Relaxed structures: Zn2SSe

Superlattices of Zn2SSe and Zn2TeSe were built with (001) interfaces. Each has n planes of S and then n of Te, and n was varied. Each stands free: its atoms and lattice relaxed, so the two kinds of layer share one in-plane lattice. The two pure crystals are given unstrained, in the same structure.

Zn2SSe (I-42d), relaxed in HSE06 (VASP):
{"group": "I-42d", "cell": {"a": 5.563, "c": 11.116}, "sites": [["S", "4b", 0, 0, 0.5], ["Se", "4a", 0, 0, 0], ["Zn", "8d", 0.234, 0.75, 0.625]]}

Zn4TeSSe2 (I-4), 1 + 1 superlattice, relaxed in HSE06 (VASP):
{"group": "I-4", "cell": {"a": 5.746, "c": 11.461}, "sites": [["S", "2b", 0, 0, 0.5], ["Se", "2a", 0, 0, 0], ["Se", "2d", 0, 0.5, 0.75], ["Te", "2c", 0, 0.5, 0.25], ["Zn", "8g", 0.2304, 0.2529, 0.6174]]}

Zn4TeSSe2 (I-4), 1 + 1 superlattice, relaxed in PBEsol (GPAW):
{"group": "I-4", "cell": {"a": 5.672, "c": 11.314}, "sites": [["S", "2b", 0, 0, 0.5], ["Se", "2a", 0, 0, 0], ["Se", "2d", 0, 0.5, 0.75], ["Te", "2c", 0, 0.5, 0.25], ["Zn", "8g", 0.2301, 0.2525, 0.6172]]}

Zn4TeSSe2 (I-4), 1 + 1 superlattice, relaxed in r2SCAN (VASP):
{"group": "I-4", "cell": {"a": 5.712, "c": 11.394}, "sites": [["S", "2b", 0, 0, 0.5], ["Se", "2a", 0, 0, 0], ["Se", "2d", 0, 0.5, 0.75], ["Te", "2c", 0, 0.5, 0.25], ["Zn", "8g", 0.2301, 0.2529, 0.6171]]}

Zn4TeSSe2 (P2221), 2 + 2 superlattice, relaxed in PBEsol (GPAW):
{"group": "P222_1", "cell": {"a": 5.67, "b": 11.317, "c": 5.68}, "sites": [["S", "2d", 0.5, 0.1164, 0.75], ["Se", "2c", 0, 0.1169, 0.25], ["Se", "2d", 0.5, 0.3662, 0.25], ["Te", "2c", 0, 0.3677, 0.75], ["Zn", "2a", 0.2616, 0, 0.5], ["Zn", "2b", 0.2709, 0.5, 0.5], ["Zn", "4e", 0.2649, 0.2336, 0.0016]]}

Zn4TeSSe2 (P2221), 2 + 2 superlattice, relaxed in r2SCAN (VASP):
{"group": "P222_1", "cell": {"a": 5.713, "b": 11.381, "c": 5.72}, "sites": [["S", "2d", 0.5, 0.1163, 0.75], ["Se", "2c", 0, 0.1167, 0.25], ["Se", "2d", 0.5, 0.3663, 0.25], ["Te", "2c", 0, 0.3671, 0.75], ["Zn", "2a", 0.2614, 0, 0.5], ["Zn", "2b", 0.2701, 0.5, 0.5], ["Zn", "4e", 0.2654, 0.2335, 0.0029]]}

Zn2TeSe (I-42d), relaxed in HSE06 (VASP):
{"group": "I-42d", "cell": {"a": 5.92, "c": 11.83}, "sites": [["Se", "4a", 0, 0, 0], ["Te", "4b", 0, 0, 0.5], ["Zn", "8d", 0.2265, 0.75, 0.125]]}
